Relaxed structures: ScInN2

In ScInN2, every In atom was replaced by Al or Ga. Each began in the structure of ScInN2, and the atoms and the lattice relaxed within its symmetry.

ScInN2 (R-3m), relaxed in LDA (GPAW):
{"group": "R-3m", "cell": {"a": 3.218, "c": 15.373}, "sites": [["In", "3a", 0, 0, 0], ["N", "6c", 0, 0, 0.2457], ["Sc", "3b", 0, 0, 0.5]]}

ScGaN2 (R-3m), held on the lattice of ScInN2, relaxed in LDA (GPAW):
{"group": "R-3m", "cell": {"a": 3.218, "c": 15.373}, "sites": [["Ga", "3a", 0, 0, 0], ["N", "6c", 0, 0, 0.252], ["Sc", "3b", 0, 0, 0.5]]}
